Relaxed structures: CrTiCN

Shear strain was applied to CrTiCN between [001] and [010]. The strain is the decrease of the right angle between them, in hundredths of a radian. Indices refer to the conventional cell of the ordered crystal (Cm). On the hexagonal axes of the simpler crystal in which C and N aren't told apart, [010] is of the type <11-20>. Only the atoms relaxed in the strained cells.

CrTiCN (Cm), +1.2% shear strain between [001] and [010], spin-polarized, relaxed in PBEsol (VASP):
8
Lattice="0.0179 2.9914 0 -5.0437 -0.0303 0.0006 1.7295 0.0104 4.7575" pbc="T T T"
Cr -2.555 1.477 0.021
N -0.835 1.491 1.195
C -3.282 2.971 1.167
Ti -4.163 1.475 2.376
Cr -1.681 2.977 2.4
C -2.426 1.481 3.545
N 0.021 0 3.574
Ti -3.307 -0.016 4.755

CrTiCN (Cm), +2.4% shear strain between [001] and [010], spin-polarized, relaxed in PBEsol (VASP):
8
Lattice="0.0359 2.9914 0 -5.0437 -0.0605 0.0006 1.7295 0.0208 4.7575" pbc="T T T"
Cr -2.546 1.454 0.021
N -0.826 1.488 1.195
C -3.264 2.951 1.167
Ti -4.154 1.455 2.376
Cr -1.664 2.96 2.4
C -2.417 1.465 3.545
N 0.02 0.003 3.574
Ti -3.307 -0.03 4.755

CrTiCN (Cm), +3.6% shear strain between [001] and [010], spin-polarized, relaxed in PBEsol (VASP):
8
Lattice="0.0538 2.9914 0 -5.0437 -0.0908 0.0006 1.7295 0.0312 4.7575" pbc="T T T"
Cr -2.539 1.433 0.021
N -0.817 1.484 1.195
C -3.245 2.93 1.166
Ti -4.144 1.435 2.376
Cr -1.647 2.944 2.401
C -2.408 1.45 3.545
N 0.021 0.004 3.574
Ti -3.307 -0.045 4.755
